Monoclinic ZrHfSiO6 from first principles

ZrHfSiO6 was modelled from SnGeSiO6 (P2; itself made from SiO2 by substitution) by replacing Sn by Zr, then replacing Ge by Hf.

PBE: plane-wave DFT (VASP), gave the structure
HSE06@PBE: hybrid DFT (GPAW), at the PBE geometry
SevenNet-l3i5+D3(BJ): machine-learned potential, relaxed for itself
mBJ: DFT with a model potential (VASP), at the PBE geometry

Computing times, on virtual CPUs of a shared server
Method | k-points | One run
PBE (VASP) | 5×5×6 | not given
mBJ (VASP) | 5×5×6 | not given
HSE06@PBE (GPAW) | 3×3×3 | 2.9 min on 4 CPUs
SevenNet-l3i5+D3(BJ) | n/a | under 1 s on 1 CPU
One run is the wall time to compute the 9-atom cell from scratch, at fixed geometry with those k-points, plus any analysis of its bands, orbitals and charges, which differs between methods.

data_ZrHfSiO6
_symmetry_space_group_name_H-M 'P2'
_symmetry_Int_Tables_number 3
_cell_length_a 5.735
_cell_length_b 6.428
_cell_length_c 5.765
_cell_angle_alpha 90
_cell_angle_beta 116.83
_cell_angle_gamma 90
loop_
_atom_site_label
_atom_site_fract_x
_atom_site_fract_y
_atom_site_fract_z
O1 0.1997 0.5011 0.797
O2 0.439 0.1465 0.2471
O3 0.2463 0.8522 0.4404
Si1 0.5 0.9995 0.5
Hf1 0 0.6794 0.5
Zr1 0.5 0.3215 0

Hf has 4 O at 1.95 Å; Zr has 4 O at 1.96 to 1.97 Å; Si has 4 O at 1.64 Å.

At 0 K, SevenNet-l3i5+D3(BJ) finds it unstable, with imaginary vibration at the zone centre (down to 45i cm⁻¹).

Band gap (eV): PBE gives 4.70, HSE06@PBE gives 6.28, mBJ gives 6.26
Formation energy (eV/atom): PBE gives −3.118, SevenNet-l3i5+D3(BJ) gives −3.025
Volume per atom (Å³): PBE gives 21.07, SevenNet-l3i5+D3(BJ) gives 20.99
Harmonic-mean electron mass (m_e): PBE gives 0.607

In PBE the gap is indirect; the valence edge is mainly O p.